Tetragonal ScTaRuIn from first principles

This crystal was derived from ScZrRuIn (P4mm) by replacing Zr by Ta.

Method
Structure relaxed by r2SCAN in the program VASP. Also run on that structure: RPA@r2SCAN (VASP). Relaxed separately: PBEsol (GPAW) and the machine-learned potential PET-MAD-S 1.6.

Computing times, on virtual CPUs of a shared Intel Xeon server
Method | k-points | One run
r2SCAN (VASP) | 12×12×5 | not given
r2SCAN (GPAW) | 12×12×5 | 3.8 min on 4 CPUs
PBEsol (GPAW) | 12×12×5 | 3.2 min on 2 CPUs
SCAN (VASP) | 12×12×5 | not given
RPA@r2SCAN (VASP) | n/a | not given
PET-MAD-S 1.6 | n/a | under 1 s on 1 CPU
PBEsol+DMFT (w2dynamics) | 16×16×6 | not given
One run is the wall time to compute the 4-atom cell from scratch, at fixed geometry with those k-points, plus any analysis of its bands, orbitals and charges, which differs between methods. The RPA's time for a cell covers about twenty starts of its program, on the primitive cell and several k-meshes, which count as one run. DMFT's k-points and times are for primitive cells, which can have fewer atoms, and one run covers its bands and all the iterations of its loop.

The RPA's numerical error is about 5 meV per atom in a crystal with a clear gap and 15 in one without, or at times three times that, so it doesn't resolve smaller differences. The Fermi velocity is from interpolated bands, which at times puts it 10 to 20% too low. The density of states is a broadened average over interpolated bands, and can be 20% or more from the value at the Fermi level itself.

Structure
The crystal is tetragonal (P4mm). Its primitive cell in JSON:
{"lattice_angstrom": [[3.0773, 0.0, 0.0], [0.0, 3.0773, 0.0], [0.0, 0.0, 7.9059]], "species": ["Sc", "Ta", "Ru", "In"], "fractional": [[0.0, 0.0, 0.006], [0.0, 0.0, 0.4223], [0.5, 0.5, 0.2266], [0.5, 0.5, 0.7001]]}

Properties
Property | r2SCAN | PBEsol | RPA@r2SCAN | PET-MAD-S 1.6
Formation energy (eV/atom) | −0.373 | −0.333 | −0.321 | −0.379
Volume per atom (Å³) | 18.72 | 18.15 | n/a | 18.77
Bulk modulus (GPa) | n/a | n/a | n/a | 106
Density of states at E_F (states/eV per atom) | 0.76 | 0.76 | n/a | n/a
Highest phonon at Γ (cm⁻¹) | n/a | 225 | n/a | 236
Mean Fermi velocity (10⁵ m/s) | 2.4 | 2.4 | n/a | n/a

It has no band gap in r2SCAN, and the states at the Fermi level are mainly Ta d, Sc d and Ru d. Dynamical mean-field theory (PBEsol+DMFT in w2dynamics; U = 4.7 eV and J = 0.62 eV on Ru d) describes the paramagnet at 600 K. Such results depend on U and J. The paramagnet is a Fermi liquid. It has a mass enhancement of 1.0 and no large unscreened d moment.

Stability
At 0 K, PBEsol finds no imaginary vibration at the zone centre.